Magnetic moments of Tl2Hf2MnF14 (C2/m)

The starting structure is that of Zr2Ag2ZnF14 (C2/m), with Zn replaced by Mn, Zr replaced by Hf, and Ag replaced by Tl.

Method
VASP relaxed the atoms and the lattice in PBE+U, with PBE PAW potentials (F, Mn_pv, Hf_pv, Tl_d), a 520 eV cutoff, Gaussian smearing of 0.05 eV, U = 3.9 eV on Mn d and 4×4×3 k-points along the computed cell's own vectors. r2SCAN was run once at that geometry, with no U, from the same starting spins. The spins are collinear and spin–orbit coupling is left out, so no moment has an orbital part. An atom's moment is the part within a sphere round it, so the atoms' moments needn't add up to the cell's. In a test, such moments on V to Ni lay typically 0.2 to 0.4 μB from measured ordered moments.

Computing times, on virtual CPUs of a shared Intel Xeon server
Method | k-points | Work | Runs | Total CPU time
PBE+U (VASP) | 4×4×3 | 1 cell of 19 atoms, relaxed | 2 | 67 min
r2SCAN (VASP) | 4×4×3 | 1 cell of 19 atoms, fixed geometry | 1 | 2 h
A total includes any relaxation, mostly from another method's geometry, and further runs for band edges, spin states, other properties or references, whose cells and meshes can differ.

A machine-learned potential finds that the relaxed structure, once disturbed, distorts and gains about 16 meV per atom or more. The PBE+U formation energy is against the pure elements, each relaxed by the same method but with no U on Mn. It includes the fitted corrections of Wang et al. (2021) that the Materials Project uses: −0.462 eV for each F and −1.668 eV for each Mn. In a test on known compounds, such values lay typically 0.05 eV per atom from measured enthalpies, and over 0.18 in one case of ten. It doesn't show whether the crystal is stable against other compounds.

Results
Net spin moment of the 19-atom cell: PBE+U gives 5.00 μB, r2SCAN gives 5.00 μB
Formation energy: PBE+U gives −3.315 eV/atom
Volume: PBE+U gives 16.51 Å³ per atom

In PBE+U the state given has parallel spins, and a gap at the computed k-points. Its spins started with sizes of 5 μB on Mn. The crystal was relaxed from a start with parallel spins. No other order was tried, so the true one is left open. The relaxation kept the symmetry of the atoms and their starting spins. Any distortions of under 0.02 Å were then averaged out.

Structure
The crystal is monoclinic, C2/m (No. 12), with a = 9.495 Å, b = 7.139 Å, c = 9.268 Å, β = 93.0°. These and the sites are of the conventional cell, and the computed one has 19 atoms.

Element | Site | Position | Spin moment in PBE+U (μB) | Spin moment in r2SCAN (μB)
F | 2a | 0, 0, 0 | 0.00 | 0.00
F | 8j | 0.0830, 0.2821, 0.1431 | 0.02 | 0.02
F | 4i | 0.2983, 0, 0.0999 | 0.01 | 0.02
F | 4i | 0.0677, 0, 0.7031 | 0.00 | 0.00
F | 8j | 0.2051, 0.1647, 0.3665 | 0.00 | 0.00
F | 2d | 0, 1/2, 1/2 | 0.00 | 0.00
Mn | 2b | 0, 1/2, 0 | 4.69 | 4.64
Hf | 4i | 0.1160, 0, 0.1996 | 0.01 | 0.02
Tl | 4i | 0.2968, 0, 0.6049 | 0.00 | 0.00